Relaxed structures: Al2PBr

Hydrostatic pressure was applied to Al2PBr. The atoms and the lattice relaxed at each pressure.

Al2PBr (R-3m), unstable to distortion according to a learned potential, relaxed in PBE (VASP):
{"group": "R-3m", "cell": {"a": 3.785, "c": 20.066}, "sites": [["Al", "6c", 0, 0, 0.2688], ["Br", "3b", 0, 0, 0.5], ["P", "3a", 0, 0, 0]]}

Al2PBr (R-3m), at 0.5 GPa, relaxed in PBE (VASP):
{"group": "R-3m", "cell": {"a": 3.772, "c": 19.998}, "sites": [["Al", "6c", 0, 0, 0.2686], ["Br", "3b", 0, 0, 0.5], ["P", "3a", 0, 0, 0]]}

Al2PBr (R-3m), at 1 GPa, relaxed in PBE (VASP):
{"group": "R-3m", "cell": {"a": 3.76, "c": 19.93}, "sites": [["Al", "6c", 0, 0, 0.2684], ["Br", "3b", 0, 0, 0.5], ["P", "3a", 0, 0, 0]]}

Al2PBr (R-3m), at 1.5 GPa, relaxed in PBE (VASP):
{"group": "R-3m", "cell": {"a": 3.748, "c": 19.864}, "sites": [["Al", "6c", 0, 0, 0.2682], ["Br", "3b", 0, 0, 0.5], ["P", "3a", 0, 0, 0]]}

Al2PBr (R-3m), at 2 GPa, relaxed in PBE (VASP):
{"group": "R-3m", "cell": {"a": 3.737, "c": 19.802}, "sites": [["Al", "6c", 0, 0, 0.268], ["Br", "3b", 0, 0, 0.5], ["P", "3a", 0, 0, 0]]}
